Relaxed structures: CaF2

One point defect at a time was put into CaF2: F vacancy (3-fold site); O interstitial. The perfect cell has 24 atoms. Its lattice was held, and the atoms relaxed.

A neutral O interstitial in CaF2 (Pnma), 24-atom cell, relaxed in PBEsol:
25
Lattice="-5.9039 3.5643 0 5.9039 3.5643 0 0 -3.5643 -6.9521" pbc="T T T"
F 0.979 -0.981 -6.446
F 0.979 2.621 -6.446
O -2.626 0.82 -6.337
Ca -1.307 -1.034 -6.201
Ca -1.307 2.674 -6.201
F 2.955 0.82 -5.813
F -3.561 0.82 -5.223
F -0.161 4.384 -4.657
F -0.033 0.82 -4.642
Ca 1.483 -0.891 -4.178
Ca 1.483 2.53 -4.178
F -2.079 2.571 -4.034
F 3.824 2.633 -4.034
F 2.245 0.82 -2.962
F 1.978 4.384 -2.903
Ca -1.538 0.82 -2.686
Ca -1.382 4.384 -2.739
F 0.143 -0.846 -2.36
F 0.143 2.485 -2.36
F -2.695 2.481 -1.256
F 3.209 2.723 -1.256
Ca 1.492 0.82 -0.883
Ca 1.613 4.384 -0.7
F -0.684 4.384 -0.597
F -0.728 0.82 -0.534
